Relaxed structures: Ba2ZnNAs

In Ba2ZnNAs, every Ba atom was replaced by Ca or Sr. Each began in the structure of Ba2ZnNAs, and the atoms and the lattice relaxed within its symmetry.

Ba2ZnNAs (P21/m), relaxed in r2SCAN:
{"group": "P2_1/m", "cell": {"a": 7.157, "b": 4.19, "c": 9.199, "beta": 108.52}, "sites": [["As", "2e", 0.3402, 0.25, 0.6993], ["Ba", "2e", 0.1867, 0.75, 0.3787], ["Ba", "2e", 0.2071, 0.75, 0.9635], ["N", "2e", 0.1768, 0.25, 0.1722], ["Zn", "2e", 0.4593, 0.25, 0.2487]]}

Ca2ZnNAs (P21/m), relaxed in r2SCAN:
{"group": "P2_1/m", "cell": {"a": 6.675, "b": 3.843, "c": 7.995, "beta": 107.52}, "sites": [["As", "2e", 0.3069, 0.25, 0.6966], ["Ca", "2e", 0.1767, 0.75, 0.3725], ["Ca", "2e", 0.1911, 0.75, 0.9662], ["N", "2e", 0.1673, 0.25, 0.1714], ["Zn", "2e", 0.4661, 0.25, 0.2504]]}

Sr2ZnNAs (P21/m), relaxed in r2SCAN:
{"group": "P2_1/m", "cell": {"a": 6.884, "b": 4.025, "c": 8.588, "beta": 108.11}, "sites": [["As", "2e", 0.3212, 0.25, 0.6992], ["N", "2e", 0.1735, 0.25, 0.1722], ["Sr", "2e", 0.185, 0.75, 0.3767], ["Sr", "2e", 0.2015, 0.75, 0.9665], ["Zn", "2e", 0.4645, 0.25, 0.2491]]}

Sr2ZnNAs (P21/m), relaxed in PBEsol:
{"group": "P2_1/m", "cell": {"a": 6.829, "b": 3.994, "c": 8.481, "beta": 107.97}, "sites": [["As", "2e", 0.3203, 0.25, 0.6982], ["N", "2e", 0.1715, 0.25, 0.172], ["Sr", "2e", 0.1845, 0.75, 0.3772], ["Sr", "2e", 0.2021, 0.75, 0.9661], ["Zn", "2e", 0.4638, 0.25, 0.2498]]}

Sr2ZnNAs (P21/m), held on the lattice of Ba2ZnNAs, relaxed in r2SCAN:
{"group": "P2_1/m", "cell": {"a": 7.158, "b": 4.189, "c": 9.201, "beta": 108.54}, "sites": [["As", "2e", 0.3327, 0.25, 0.7042], ["N", "2e", 0.1734, 0.25, 0.1701], ["Sr", "2e", 0.1931, 0.75, 0.3672], ["Sr", "2e", 0.1957, 0.75, 0.9668], ["Zn", "2e", 0.4592, 0.25, 0.2413]]}

Sr2ZnNAs (P21/m), held on the lattice of Ba2ZnNAs, relaxed in PBEsol:
{"group": "P2_1/m", "cell": {"a": 7.08, "b": 4.148, "c": 9.039, "beta": 108.3}, "sites": [["As", "2e", 0.3304, 0.25, 0.7024], ["N", "2e", 0.1722, 0.25, 0.1701], ["Sr", "2e", 0.1928, 0.75, 0.3688], ["Sr", "2e", 0.1959, 0.75, 0.966], ["Zn", "2e", 0.4595, 0.25, 0.2421]]}
